Relaxed structures: Bi3O4I

In Bi3O4I, every Bi atom was replaced by As, Y, In or Sb. Each began in the structure of Bi3O4I, and the atoms and the lattice relaxed within its symmetry.

Bi3O4I (P4/mmm), relaxed in OFR2 (VASP):
{"group": "P4/mmm", "cell": {"a": 3.966, "c": 9.593}, "sites": [["Bi", "1a", 0, 0, 0], ["Bi", "2h", 0.5, 0.5, 0.2645], ["I", "1b", 0, 0, 0.5], ["O", "4i", 0, 0.5, 0.1531]]}

Bi3O4I (P4/mmm), relaxed in LDA (SIESTA):
{"group": "P4/mmm", "cell": {"a": 3.975, "c": 9.443}, "sites": [["Bi", "1a", 0, 0, 0], ["Bi", "2h", 0.5, 0.5, 0.2693], ["I", "1b", 0, 0, 0.5], ["O", "4i", 0, 0.5, 0.1542]]}

As3O4I (P4/mmm), unstable to distortion according to a learned potential, relaxed in PBEsol (our DFT code):
{"group": "P4/mmm", "cell": {"a": 3.627, "c": 8.81}, "sites": [["As", "1a", 0, 0, 0], ["As", "2h", 0.5, 0.5, 0.256], ["I", "1b", 0, 0, 0.5], ["O", "4i", 0, 0.5, 0.153]]}

As3O4I (P4/mmm), unstable to distortion according to a learned potential, relaxed in OFR2 (VASP):
{"group": "P4/mmm", "cell": {"a": 3.635, "c": 8.871}, "sites": [["As", "1a", 0, 0, 0], ["As", "2h", 0.5, 0.5, 0.2553], ["I", "1b", 0, 0, 0.5], ["O", "4i", 0, 0.5, 0.1524]]}

As3O4I (P4/mmm), unstable to distortion according to a learned potential, relaxed in LDA (SIESTA):
{"group": "P4/mmm", "cell": {"a": 3.643, "c": 8.699}, "sites": [["As", "1a", 0, 0, 0], ["As", "2h", 0.5, 0.5, 0.2612], ["I", "1b", 0, 0, 0.5], ["O", "4i", 0, 0.5, 0.1541]]}

Y3O4I (P4/mmm), unstable to distortion according to a learned potential, relaxed in PBEsol (our DFT code):
{"group": "P4/mmm", "cell": {"a": 3.909, "c": 9.144}, "sites": [["I", "1b", 0, 0, 0.5], ["O", "4i", 0, 0.5, 0.1488], ["Y", "1a", 0, 0, 0], ["Y", "2h", 0.5, 0.5, 0.2467]]}

Y3O4I (P4/mmm), unstable to distortion according to a learned potential, relaxed in OFR2 (VASP):
{"group": "P4/mmm", "cell": {"a": 3.914, "c": 9.143}, "sites": [["I", "1b", 0, 0, 0.5], ["O", "4i", 0, 0.5, 0.1489], ["Y", "1a", 0, 0, 0], ["Y", "2h", 0.5, 0.5, 0.2466]]}

Y3O4I (P4/mmm), unstable to distortion according to a learned potential, relaxed in LDA (SIESTA):
{"group": "P4/mmm", "cell": {"a": 3.878, "c": 8.992}, "sites": [["I", "1b", 0, 0, 0.5], ["O", "4i", 0, 0.5, 0.1499], ["Y", "1a", 0, 0, 0], ["Y", "2h", 0.5, 0.5, 0.25]]}

In3O4I (P4/mmm), unstable to distortion according to a learned potential, relaxed in r2SCAN (our DFT code):
{"group": "P4/mmm", "cell": {"a": 3.873, "c": 8.935}, "sites": [["I", "1b", 0, 0, 0.5], ["In", "1a", 0, 0, 0], ["In", "2h", 0.5, 0.5, 0.2356], ["O", "4i", 0, 0.5, 0.1472]]}

In3O4I (P4/mmm), unstable to distortion according to a learned potential, relaxed in OFR2 (VASP):
{"group": "P4/mmm", "cell": {"a": 3.872, "c": 8.84}, "sites": [["I", "1b", 0, 0, 0.5], ["In", "1a", 0, 0, 0], ["In", "2h", 0.5, 0.5, 0.239], ["O", "4i", 0, 0.5, 0.1483]]}

In3O4I (P4/mmm), unstable to distortion according to a learned potential, relaxed in LDA (SIESTA):
{"group": "P4/mmm", "cell": {"a": 3.852, "c": 8.725}, "sites": [["I", "1b", 0, 0, 0.5], ["In", "1a", 0, 0, 0], ["In", "2h", 0.5, 0.5, 0.2434], ["O", "4i", 0, 0.5, 0.149]]}

Sb3O4I (P4/mmm), unstable to distortion according to a learned potential, relaxed in PBEsol (our DFT code):
{"group": "P4/mmm", "cell": {"a": 3.846, "c": 9.357}, "sites": [["I", "1b", 0, 0, 0.5], ["O", "4i", 0, 0.5, 0.1554], ["Sb", "1a", 0, 0, 0], ["Sb", "2h", 0.5, 0.5, 0.2643]]}

Sb3O4I (P4/mmm), unstable to distortion according to a learned potential, relaxed in OFR2 (VASP):
{"group": "P4/mmm", "cell": {"a": 3.84, "c": 9.404}, "sites": [["I", "1b", 0, 0, 0.5], ["O", "4i", 0, 0.5, 0.1544], ["Sb", "1a", 0, 0, 0], ["Sb", "2h", 0.5, 0.5, 0.2632]]}

Sb3O4I (P4/mmm), unstable to distortion according to a learned potential, relaxed in LDA (SIESTA):
{"group": "P4/mmm", "cell": {"a": 3.86, "c": 9.24}, "sites": [["I", "1b", 0, 0, 0.5], ["O", "4i", 0, 0.5, 0.156], ["Sb", "1a", 0, 0, 0], ["Sb", "2h", 0.5, 0.5, 0.2686]]}

In3O4I (P4/mmm), held on the lattice of Bi3O4I, relaxed in r2SCAN (our DFT code):
{"group": "P4/mmm", "cell": {"a": 3.979, "c": 9.755}, "sites": [["I", "1b", 0, 0, 0.5], ["In", "1a", 0, 0, 0], ["In", "2h", 0.5, 0.5, 0.2136], ["O", "4i", 0, 0.5, 0.1369]]}

In3O4I (P4/mmm), held on the lattice of Bi3O4I, relaxed in PBEsol (our DFT code):
{"group": "P4/mmm", "cell": {"a": 3.965, "c": 9.568}, "sites": [["I", "1b", 0, 0, 0.5], ["In", "1a", 0, 0, 0], ["In", "2h", 0.5, 0.5, 0.2191], ["O", "4i", 0, 0.5, 0.1392]]}

In3O4I (P4/mmm), held on the lattice of Bi3O4I, relaxed in OFR2 (VASP):
{"group": "P4/mmm", "cell": {"a": 3.966, "c": 9.593}, "sites": [["I", "1b", 0, 0, 0.5], ["In", "1a", 0, 0, 0], ["In", "2h", 0.5, 0.5, 0.2188], ["O", "4i", 0, 0.5, 0.1388]]}

In3O4I (P4/mmm), held on the lattice of Bi3O4I, relaxed in LDA (SIESTA):
{"group": "P4/mmm", "cell": {"a": 3.975, "c": 9.442}, "sites": [["I", "1b", 0, 0, 0.5], ["In", "1a", 0, 0, 0], ["In", "2h", 0.5, 0.5, 0.2216], ["O", "4i", 0, 0.5, 0.1395]]}
